Relaxed structures: ScRuRh2B

One point defect at a time was put into ScRuRh2B: Ru vacancy; H interstitial. The perfect cell has 30 atoms. Its lattice was held, and the atoms relaxed.

ScRuRh2B (P4/mmm), relaxed in PBEsol:
{"group": "P4/mmm", "cell": {"a": 4.05, "c": 4.106}, "sites": [["B", "1d", 0.5, 0.5, 0.5], ["Rh", "2e", 0, 0.5, 0.5], ["Ru", "1c", 0.5, 0.5, 0], ["Sc", "1a", 0, 0, 0]]}

ScRuRh2B (P4/mmm), relaxed in r2SCAN+rVV10:
{"group": "P4/mmm", "cell": {"a": 4.06, "c": 4.119}, "sites": [["B", "1d", 0.5, 0.5, 0.5], ["Rh", "2e", 0, 0.5, 0.5], ["Ru", "1c", 0.5, 0.5, 0], ["Sc", "1a", 0, 0, 0]]}

A neutral Ru vacancy in ScRuRh2B (P4/mmm), 30-atom cell, relaxed in r2SCAN:
{"group": "C2/m", "cell": {"a": 11.597, "b": 8.142, "c": 9.208, "beta": 109.17}, "sites": [["B", "4i", 0.066, 0.5, 0.8698], ["B", "4i", 0.0855, 0, 0.8318], ["B", "4i", 0.2434, 0.5, 0.5079], ["Rh", "4f", 0.25, 0.25, 0.5], ["Rh", "4i", 0.0764, 0.5, 0.335], ["Rh", "4i", 0.0828, 0, 0.3324], ["Rh", "4i", 0.2493, 0, 0.005], ["Rh", "8j", 0.0877, 0.2534, 0.8302], ["Ru", "2a", 0, 0, 0], ["Ru", "4i", 0.1677, 0.5, 0.6802], ["Ru", "4i", 0.1715, 0, 0.6642], ["Sc", "4h", 0, 0.2489, 0.5], ["Sc", "8j", 0.1615, 0.256, 0.1627]]}

A neutral Ru vacancy in ScRuRh2B (P4/mmm), 30-atom cell, relaxed in PBEsol:
{"group": "C2/m", "cell": {"a": 11.535, "b": 8.101, "c": 9.157, "beta": 109.14}, "sites": [["B", "4i", 0.0632, 0.5, 0.8757], ["B", "4i", 0.0858, 0, 0.8317], ["B", "4i", 0.2425, 0.5, 0.5084], ["Rh", "4f", 0.25, 0.25, 0.5], ["Rh", "4i", 0.0758, 0.5, 0.3345], ["Rh", "4i", 0.083, 0, 0.3324], ["Rh", "4i", 0.2494, 0, 0.0058], ["Rh", "8j", 0.0882, 0.2538, 0.8301], ["Ru", "2a", 0, 0, 0], ["Ru", "4i", 0.1675, 0.5, 0.6812], ["Ru", "4i", 0.1717, 0, 0.6638], ["Sc", "4h", 0, 0.2485, 0.5], ["Sc", "8j", 0.1606, 0.2569, 0.1622]]}

A neutral Ru vacancy in ScRuRh2B (P4/mmm), 30-atom cell, relaxed in r2SCAN+rVV10:
{"group": "C2/m", "cell": {"a": 11.566, "b": 8.12, "c": 9.183, "beta": 109.17}, "sites": [["B", "4i", 0.064, 0.5, 0.8738], ["B", "4i", 0.0858, 0, 0.8318], ["B", "4i", 0.2428, 0.5, 0.5084], ["Rh", "4f", 0.25, 0.25, 0.5], ["Rh", "4i", 0.0761, 0.5, 0.3345], ["Rh", "4i", 0.0828, 0, 0.3325], ["Rh", "4i", 0.2496, 0, 0.0054], ["Rh", "8j", 0.0878, 0.2537, 0.8302], ["Ru", "2a", 0, 0, 0], ["Ru", "4i", 0.1675, 0.5, 0.6807], ["Ru", "4i", 0.1716, 0, 0.664], ["Sc", "4h", 0, 0.2487, 0.5], ["Sc", "8j", 0.161, 0.2566, 0.1623]]}

A neutral H interstitial in ScRuRh2B (P4/mmm), 30-atom cell, relaxed in r2SCAN:
{"group": "C2/m", "cell": {"a": 11.597, "b": 8.142, "c": 9.208, "beta": 109.17}, "sites": [["B", "4i", 0.0834, 0, 0.3336], ["B", "4i", 0.0837, 0.5, 0.3343], ["B", "4i", 0.2494, 0, 0.0001], ["H", "2b", 0, 0.5, 0], ["Rh", "4e", 0.25, 0.25, 0], ["Rh", "4i", 0.083, 0.5, 0.8335], ["Rh", "4i", 0.0842, 0, 0.8318], ["Rh", "4i", 0.2495, 0, 0.5014], ["Rh", "8j", 0.0833, 0.2498, 0.3342], ["Ru", "2c", 0, 0, 0.5], ["Ru", "2d", 0, 0.5, 0.5], ["Ru", "4i", 0.1631, 0.5, 0.1631], ["Ru", "4i", 0.1682, 0, 0.1684], ["Sc", "4g", 0, 0.2364, 0], ["Sc", "8j", 0.1668, 0.2502, 0.6662]]}

A neutral H interstitial in ScRuRh2B (P4/mmm), 30-atom cell, relaxed in PBEsol:
{"group": "C2/m", "cell": {"a": 11.535, "b": 8.101, "c": 9.157, "beta": 109.14}, "sites": [["B", "4i", 0.0834, 0, 0.3336], ["B", "4i", 0.0836, 0.5, 0.3343], ["B", "4i", 0.2494, 0, 0.0001], ["H", "2b", 0, 0.5, 0], ["Rh", "4e", 0.25, 0.25, 0], ["Rh", "4i", 0.0829, 0.5, 0.8338], ["Rh", "4i", 0.0842, 0, 0.8318], ["Rh", "4i", 0.2496, 0, 0.5013], ["Rh", "8j", 0.0833, 0.2498, 0.3342], ["Ru", "2c", 0, 0, 0.5], ["Ru", "2d", 0, 0.5, 0.5], ["Ru", "4i", 0.1633, 0.5, 0.1634], ["Ru", "4i", 0.1682, 0, 0.1684], ["Sc", "4g", 0, 0.2367, 0], ["Sc", "8j", 0.1667, 0.2502, 0.6662]]}

A neutral H interstitial in ScRuRh2B (P4/mmm), 30-atom cell, relaxed in r2SCAN+rVV10:
{"group": "C2/m", "cell": {"a": 11.566, "b": 8.12, "c": 9.183, "beta": 109.17}, "sites": [["B", "4i", 0.0834, 0, 0.3336], ["B", "4i", 0.0837, 0.5, 0.3343], ["B", "4i", 0.2494, 0, 0.0001], ["H", "2b", 0, 0.5, 0], ["Rh", "4e", 0.25, 0.25, 0], ["Rh", "4i", 0.083, 0.5, 0.8335], ["Rh", "4i", 0.0842, 0, 0.8317], ["Rh", "4i", 0.2495, 0, 0.5014], ["Rh", "8j", 0.0832, 0.2498, 0.3342], ["Ru", "2c", 0, 0, 0.5], ["Ru", "2d", 0, 0.5, 0.5], ["Ru", "4i", 0.1633, 0.5, 0.1633], ["Ru", "4i", 0.1682, 0, 0.1684], ["Sc", "4g", 0, 0.2365, 0], ["Sc", "8j", 0.1668, 0.2502, 0.6662]]}
